Relaxed structures: SiC

In SiC, one C atom in 20 (site 1 of 5) was replaced by B or N. All runs used one cell of 40 atoms, in which the atoms and the lattice relaxed.

SiC (P3m1), relaxed in LDA (VASP):
{"group": "P3m1", "cell": {"a": 3.067, "c": 12.545}, "sites": [["C", "1a", 0, 0, 0.0495], ["C", "1a", 0, 0, 0.4504], ["C", "1b", "1/3", "2/3", 0.6501], ["C", "1c", "2/3", "1/3", 0.2499], ["C", "1c", "2/3", "1/3", 0.8499], ["Si", "1a", 0, 0, 0.1999], ["Si", "1a", 0, 0, 0.6003], ["Si", "1b", "1/3", "2/3", 0.8001], ["Si", "1c", "2/3", "1/3", 0.4003], ["Si", "1c", "2/3", "1/3", 0.9998]]}

B substituting for C (site 1 of 5) in SiC (P3m1), 1 in 20, relaxed in r2SCAN (VASP):
{"group": "P3m1", "cell": {"a": 6.168, "c": 12.68}, "sites": [["B", "1b", "1/3", "2/3", 0.0521], ["C", "1a", 0, 0, 0.25], ["C", "1a", 0, 0, 0.8501], ["C", "1b", "1/3", "2/3", 0.4513], ["C", "1c", "2/3", "1/3", 0.6479], ["C", "3d", 0.1665, 0.333, 0.6501], ["C", "3d", 0.3323, 0.1661, 0.4513], ["C", "3d", 0.3333, 0.1666, 0.05], ["C", "3d", 0.5013, 0.0027, 0.253], ["C", "3d", 0.5015, 0.0031, 0.8472], ["Si", "1a", 0, 0, 0.4004], ["Si", "1a", 0, 0, 0.9997], ["Si", "1b", "1/3", "2/3", 0.2048], ["Si", "1b", "1/3", "2/3", 0.6005], ["Si", "1c", "2/3", "1/3", 0.7959], ["Si", "3d", 0.1664, 0.3329, 0.7991], ["Si", "3d", 0.3325, 0.1663, 0.5999], ["Si", "3d", 0.3345, 0.1673, 0.2009], ["Si", "3d", 0.5006, 0.0012, 0.4017], ["Si", "3d", 0.5033, 0.0066, 0.9958]]}

B substituting for C (site 1 of 5) in SiC (P3m1), 1 in 20, relaxed in LDA (VASP):
{"group": "P3m1", "cell": {"a": 6.145, "c": 12.634}, "sites": [["B", "1b", "1/3", "2/3", 0.052], ["C", "1a", 0, 0, 0.2499], ["C", "1a", 0, 0, 0.8502], ["C", "1b", "1/3", "2/3", 0.4513], ["C", "1c", "2/3", "1/3", 0.6478], ["C", "3d", 0.1665, 0.333, 0.6502], ["C", "3d", 0.3321, 0.1661, 0.4513], ["C", "3d", 0.3333, 0.1667, 0.0501], ["C", "3d", 0.5013, 0.0027, 0.253], ["C", "3d", 0.5016, 0.0031, 0.8472], ["Si", "1a", 0, 0, 0.4002], ["Si", "1a", 0, 0, 0.9997], ["Si", "1b", "1/3", "2/3", 0.2048], ["Si", "1b", "1/3", "2/3", 0.6005], ["Si", "1c", "2/3", "1/3", 0.7958], ["Si", "3d", 0.1664, 0.3328, 0.7992], ["Si", "3d", 0.3325, 0.1662, 0.5999], ["Si", "3d", 0.3346, 0.1673, 0.2008], ["Si", "3d", 0.5006, 0.0012, 0.4017], ["Si", "3d", 0.5033, 0.0066, 0.9959]]}

N substituting for C (site 1 of 5) in SiC (P3m1), 1 in 20, relaxed in r2SCAN (VASP):
{"group": "P3m1", "cell": {"a": 6.147, "c": 12.552}, "sites": [["C", "1a", 0, 0, 0.2504], ["C", "1a", 0, 0, 0.8494], ["C", "1b", "1/3", "2/3", 0.45], ["C", "1c", "2/3", "1/3", 0.6512], ["C", "3d", 0.0009, 0.5004, 0.2483], ["C", "3d", 0.0024, 0.5012, 0.8507], ["C", "3d", 0.1667, 0.3334, 0.6498], ["C", "3d", 0.3314, 0.1657, 0.05], ["C", "3d", 0.3339, 0.1669, 0.45], ["N", "1b", "1/3", "2/3", 0.0501], ["Si", "1a", 0, 0, 0.4018], ["Si", "1a", 0, 0, 0.9979], ["Si", "1b", "1/3", "2/3", 0.2011], ["Si", "1b", "1/3", "2/3", 0.6011], ["Si", "1c", "2/3", "1/3", 0.8017], ["Si", "3d", 0.0004, 0.5002, 0.4011], ["Si", "3d", 0.1668, 0.3337, 0.7992], ["Si", "3d", 0.3319, 0.1659, 0.2004], ["Si", "3d", 0.3335, 0.1667, 0.601], ["Si", "3d", 0.5037, 0.0074, 0.998]]}

N substituting for C (site 1 of 5) in SiC (P3m1), 1 in 20, relaxed in LDA (VASP):
{"group": "P3m1", "cell": {"a": 6.127, "c": 12.504}, "sites": [["C", "1a", 0, 0, 0.2504], ["C", "1a", 0, 0, 0.8493], ["C", "1b", "1/3", "2/3", 0.4499], ["C", "1c", "2/3", "1/3", 0.6512], ["C", "3d", 0.0008, 0.5004, 0.2483], ["C", "3d", 0.0025, 0.5012, 0.8507], ["C", "3d", 0.1667, 0.3334, 0.6497], ["C", "3d", 0.3314, 0.1657, 0.05], ["C", "3d", 0.3339, 0.167, 0.4499], ["N", "1b", "1/3", "2/3", 0.05], ["Si", "1a", 0, 0, 0.4019], ["Si", "1a", 0, 0, 0.9979], ["Si", "1b", "1/3", "2/3", 0.2011], ["Si", "1b", "1/3", "2/3", 0.601], ["Si", "1c", "2/3", "1/3", 0.8016], ["Si", "3d", 0.0004, 0.5002, 0.401], ["Si", "3d", 0.1667, 0.3335, 0.7992], ["Si", "3d", 0.3319, 0.166, 0.2005], ["Si", "3d", 0.3335, 0.1668, 0.601], ["Si", "3d", 0.5033, 0.0066, 0.9982]]}
